Crystal record: HfMn3Zn4 (Cmmm)

This crystal was modelled from TiMn3Zn4 (Cmmm; itself made from MnZn by substitution) by replacing Ti by Hf.

How was it computed?
Structure relaxed by PBEsol in the program VASP. Relaxed separately: the machine-learned potential SevenNet-l3i5.

Computing times, on virtual CPUs of a shared server
Method | k-points | One run
PBEsol (VASP) | 6×6×13 | 3.4 min on 6 CPUs
SevenNet-l3i5 | n/a | under 1 s on 1 CPU
One run is the wall time to compute the 8-atom cell from scratch, at fixed geometry with those k-points, plus any analysis of its bands, orbitals and charges, which differs between methods.

The cell's proportions changed by 25% as it relaxed. The density of states is a broadened average over interpolated bands, and can be 20% or more from the value at the Fermi level itself. The formation energy's elemental references include antiferromagnetic fcc Mn. The spins were started parallel, and another order may lie lower.

Where are the atoms?
The crystal is orthorhombic, Cmmm (No. 65), with a = 6.440 Å, b = 12.051 Å, c = 2.866 Å. Its sites are Hf 2a (0, 0, 0); Mn 2b (0, 1/2, 0), 4i (0, 0.2258, 0); Zn 8q (0.288, 0.1372, 1/2).

What does the calculation predict?
Formation energy (eV/atom): PBEsol gives 0.027, SevenNet-l3i5 gives −0.054
Spin moment per atom (μB): PBEsol gives 1.02
Volume per atom (Å³): PBEsol gives 13.90, SevenNet-l3i5 gives 14.74
Bulk modulus (GPa): SevenNet-l3i5 gives 98
Density of states at E_F (states/eV per atom): PBEsol gives 0.52

It has no band gap in PBEsol, and the states at the Fermi level are mainly Mn d.

What is known of its stability?
At 0 K, SevenNet-l3i5 finds no imaginary vibration in a supercell of 32 atoms. In PBEsol it is unstable against its elements.